Relaxed structures: Cu2FeSnS4

In Cu2FeSnS4, every Fe atom was replaced by Cr, Mn, Ni or Zn. Each began in the structure of Cu2FeSnS4, and the atoms and the lattice relaxed within its symmetry.

Cu2FeSnS4 (I-42m), spin-polarized, relaxed in PBE (VASP):
{"group": "I-42m", "cell": {"a": 5.474, "c": 10.727}, "sites": [["Cu", "4d", 0, 0.5, 0.25], ["Fe", "2a", 0, 0, 0], ["S", "8i", 0.2333, 0.2333, 0.868], ["Sn", "2b", 0, 0, 0.5]]}

Cu2FeSnS4 (I-42m), spin-polarized, relaxed in r2SCAN (GPAW):
{"group": "I-42m", "cell": {"a": 5.452, "c": 10.635}, "sites": [["Cu", "4d", 0, 0.5, 0.25], ["Fe", "2a", 0, 0, 0], ["S", "8i", 0.2395, 0.2395, 0.8684], ["Sn", "2b", 0, 0, 0.5]]}

Cu2CrSnS4 (I-42m), spin-polarized, relaxed in r2SCAN (GPAW) (doubtful):
{"group": "I-42m", "cell": {"a": 5.574, "c": 10.426}, "sites": [["Cr", "2a", 0, 0, 0], ["Cu", "4d", 0, 0.5, 0.25], ["S", "8i", 0.2473, 0.2473, 0.8669], ["Sn", "2b", 0, 0, 0.5]]}

Cu2NiSnS4 (I-42m), spin-polarized, relaxed in PBE (VASP):
{"group": "I-42m", "cell": {"a": 5.381, "c": 10.718}, "sites": [["Cu", "4d", 0, 0.5, 0.25], ["Ni", "2a", 0, 0, 0], ["S", "8i", 0.2275, 0.2275, 0.8695], ["Sn", "2b", 0, 0, 0.5]]}

Cu2ZnSnS4 (I-42m), relaxed in PBE (VASP):
{"group": "I-42m", "cell": {"a": 5.464, "c": 10.957}, "sites": [["Cu", "4d", 0, 0.5, 0.25], ["S", "8i", 0.2423, 0.2423, 0.8665], ["Sn", "2b", 0, 0, 0.5], ["Zn", "2a", 0, 0, 0]]}
